Hg4Cu4As3P (I4mm)

Hg4Cu4As3P was modelled from MgCuAs (P4/nmm) by replacing 25% of the As by P in an ordered pattern, then replacing Mg by Hg.

How was it computed?
Structure relaxed by PBEsol in a DFT program. Relaxed separately: the hybrid HSE06 and the machine-learned potential PET-OMAD-S.

Computing times, on virtual CPUs of a shared AMD EPYC server
Method | k-points | One run
PBEsol | 6×6×6 | 76 s on 1 CPU
r2SCAN | 6×6×6 | 79 s on 1 CPU
HSE06 | 6×6×6 | 82 s on 12 CPUs
HISS | 6×6×6 | 81 s on 12 CPUs
PET-OMAD-S | n/a | under 1 s on 1 CPU
One run is the wall time to compute the 12-atom cell from scratch, at fixed geometry with those k-points, plus any analysis of its bands, orbitals and charges, which differs between methods.

A machine-learned potential finds that this structure, once disturbed, distorts and gains at least 52 meV per atom. The formation energy's elemental references include orthorhombic P. HSE06 tends to make a metal's bands too wide and its moments too large, so a GGA is often nearer to measurement. The density of states is a broadened average over interpolated bands, and can be 20% or more from the value at the Fermi level itself.

What does the calculation predict?
Property | Method and value
Formation energy (eV/atom) | PBEsol gives 0.121, HSE06 gives 0.112, PET-OMAD-S gives 0.121
Volume per atom (Å³) | PBEsol gives 17.65, HSE06 gives 18.23, PET-OMAD-S gives 17.66
Density of states within 0.4 eV of E_F (states/eV per atom) | PBEsol gives 0.33, HSE06 gives 0.26
Highest phonon at Γ (cm⁻¹) | PBEsol gives 291, PET-OMAD-S gives 284

It has no band gap in PBEsol. It has none in HSE06 or HISS either.

What is known of its stability?
At 0 K, PBEsol finds a vibration that is very soft or unstable. In PBEsol it is unstable against its elements.

Where are the atoms?
The crystal is tetragonal (I4mm). Its primitive cell in extended XYZ format, in Å:
12
Lattice="-4.209 4.209 0 -4.209 -4.209 0 4.209 0 5.9761" pbc="T T T"
Hg -6.314 0 1.89
Hg -2.104 0 2.104
Hg 0 2.105 4.033
Hg 0 -2.105 4.033
Cu 3.996 0 5.931
Cu 0.213 0 5.931
Cu 2.105 -1.892 5.931
Cu 2.105 1.892 5.931
P 2.105 0 4.503
As -2.105 0 4.731
As -4.209 -2.105 1.394
As -4.209 2.105 1.394